Monoclinic Pb4Sn3S2Te5 from first principles

The starting structure is that of PbTe (Fm-3m), with 2/7 of the Te replaced by S and 3/7 of the Pb replaced by Sn in one ordered arrangement.

We optimised the atoms and lattice with plane-wave PBEsol in VASP, keeping the symmetry. We then ran the hybrid HSE06 (VASP) on the result. For comparison we relaxed it with the machine-learned potential MACE-MPA-0.

Computing times, on virtual CPUs of a shared AMD EPYC server
Method | k-points | One run
PBEsol (VASP) | 6×6×3 | 82 s on 16 CPUs
TM (VASP) | 6×6×3 | 6.4 min on 8 CPUs
HSE06 (VASP) | 3×3×2 | 8.4 min on 16 CPUs
MACE-MPA-0 | n/a | under 1 s on 1 CPU
One run is the wall time to compute the 14-atom cell from scratch, at fixed geometry with those k-points, plus any analysis of its bands, orbitals and charges, which differs between methods.

Spin-orbit coupling is left out of the properties listed below, though the crystal holds Pb and Te. The formation energy's elemental references include the S8 molecule.

data_Pb4Sn3S2Te5
_symmetry_space_group_name_H-M 'Cm'
_symmetry_Int_Tables_number 8
_cell_length_a 19.207
_cell_length_b 4.403
_cell_length_c 10.783
_cell_angle_alpha 90
_cell_angle_beta 112.23
_cell_angle_gamma 90
loop_
_atom_site_label
_atom_site_fract_x
_atom_site_fract_y
_atom_site_fract_z
S1 0.2792 0 0.8654
S2 0.7124 0 0.132
Sn1 0.0015 0 0.5034
Sn2 0.1564 0 0.9413
Sn3 0.423 0 0.7828
Te1 0.9975 0 0.993
Te2 0.1445 0 0.4424
Te3 0.432 0 0.2831
Te4 0.5671 0 0.726
Te5 0.8537 0 0.5614
Pb1 0.2803 0 0.3322
Pb2 0.5816 0 0.2096
Pb3 0.7209 0 0.6676
Pb4 0.8498 0 0.0597

At 0 K, MACE-MPA-0 finds no imaginary vibration in a supercell of 56 atoms.

Method | Band gap (eV) | Formation energy (eV/atom) | Volume per atom (Å³)
PBEsol | 0.14 | −0.367 | 30.14
HSE06 | 0.43 | n/a | n/a
MACE-MPA-0 | n/a | −0.392 | 32.25

The PBEsol gap is so narrow that the bands may be crossed or inverted.